Relaxed structures: EuTe

A uniaxial stress strained EuTe along [111]. Positive strain is tensile. The atoms and the rest of the lattice relaxed, so that the only stress is the imposed one.

EuTe (Fm-3m), spin-polarized, relaxed in PBEsol (VASP):
{"group": "Fm-3m", "cell": {"a": 6.373}, "sites": [["Eu", "4a", 0, 0, 0], ["Te", "4b", 0, 0, 0.5]]}

EuTe (Fm-3m), -2% uniaxial strain along [111], spin-polarized, relaxed in PBEsol (VASP):
{"group": "R-3m", "cell": {"a": 4.536, "c": 10.818}, "sites": [["Eu", "3a", 0, 0, 0], ["Te", "3b", 0, 0, 0.5]]}

EuTe (Fm-3m), -1% uniaxial strain along [111], spin-polarized, relaxed in PBEsol (VASP):
{"group": "R-3m", "cell": {"a": 4.521, "c": 10.928}, "sites": [["Eu", "3a", 0, 0, 0], ["Te", "3b", 0, 0, 0.5]]}

EuTe (Fm-3m), +1% uniaxial strain along [111], spin-polarized, relaxed in PBEsol (VASP):
{"group": "R-3m", "cell": {"a": 4.492, "c": 11.149}, "sites": [["Eu", "3a", 0, 0, 0], ["Te", "3b", 0, 0, 0.5]]}

EuTe (Fm-3m), +2% uniaxial strain along [111], spin-polarized, relaxed in PBEsol (VASP):
{"group": "R-3m", "cell": {"a": 4.477, "c": 11.259}, "sites": [["Eu", "3a", 0, 0, 0], ["Te", "3b", 0, 0, 0.5]]}

EuTe (Fm-3m), +2% uniaxial strain along [111], other dimensions held, spin-polarized, relaxed in PBEsol (VASP):
{"group": "R-3m", "cell": {"a": 4.506, "c": 11.259}, "sites": [["Eu", "3a", 0, 0, 0], ["Te", "3b", 0, 0, 0.5]]}
